Relaxed structures: Al4NAs2Sb

In Al4NAs2Sb, a fraction x of the Sb atoms was replaced by P. Every composition used one cell of 16 atoms with 2 of these sites, and the atoms and the lattice relaxed.

Al8N2As4SbP (Fmm2), relaxed in PBEsol (VASP):
{"group": "Fmm2", "cell": {"a": 7.656, "b": 7.69, "c": 20.812}, "sites": [["Al", "8c", 0, 0.2261, 0.5697], ["Al", "8c", 0, 0.2409, 0.2861], ["Al", "8d", 0.2382, 0, 0.7172], ["Al", "8d", 0.2416, 0, 0.9273], ["As", "4a", 0, 0, 0.3609], ["As", "4a", 0, 0, 0.8528], ["As", "8b", 0.25, 0.25, 0.4984], ["N", "8b", 0.25, 0.25, 0.252], ["P", "4a", 0, 0, 0.6449], ["Sb", "4a", 0, 0, 0.1399]]}

Al4NAs2P (Pmm2), relaxed in r2SCAN (VASP):
{"group": "Pmm2", "cell": {"a": 3.763, "b": 3.767, "c": 10.355}, "sites": [["Al", "1b", 0, 0.5, 0.1495], ["Al", "1b", 0, 0.5, 0.5728], ["Al", "1c", 0.5, 0, 0.4177], ["Al", "1c", 0.5, 0, 0.86], ["As", "1a", 0, 0, 0.0048], ["As", "1d", 0.5, 0.5, 0.7171], ["N", "1a", 0, 0, 0.4946], ["P", "1d", 0.5, 0.5, 0.2836]]}

Al4NAs2P (Pmm2), relaxed in PBEsol (VASP):
{"group": "Pmm2", "cell": {"a": 3.774, "b": 3.78, "c": 10.276}, "sites": [["Al", "1b", 0, 0.5, 0.1511], ["Al", "1b", 0, 0.5, 0.5689], ["Al", "1c", 0.5, 0, 0.4209], ["Al", "1c", 0.5, 0, 0.859], ["As", "1a", 0, 0, 0.0052], ["As", "1d", 0.5, 0.5, 0.7148], ["N", "1a", 0, 0, 0.4941], ["P", "1d", 0.5, 0.5, 0.286]]}
